Relaxed structures: ScAlN2

In ScAlN2, every N atom was replaced by P or As. Each began in the structure of ScAlN2, and the atoms and the lattice relaxed within its symmetry.

ScAlAs2 (P-4m2), relaxed in PBE (Quantum ESPRESSO):
{"group": "P-4m2", "cell": {"a": 4.137, "c": 6.114}, "sites": [["Al", "1c", 0.5, 0.5, 0.5], ["As", "2g", 0, 0.5, 0.2686], ["Sc", "1a", 0, 0, 0]]}

ScAlAs2 (P-4m2), relaxed in r2SCAN (GPAW):
{"group": "P-4m2", "cell": {"a": 4.112, "c": 6.066}, "sites": [["Al", "1c", 0.5, 0.5, 0.5], ["As", "2g", 0, 0.5, 0.2695], ["Sc", "1a", 0, 0, 0]]}
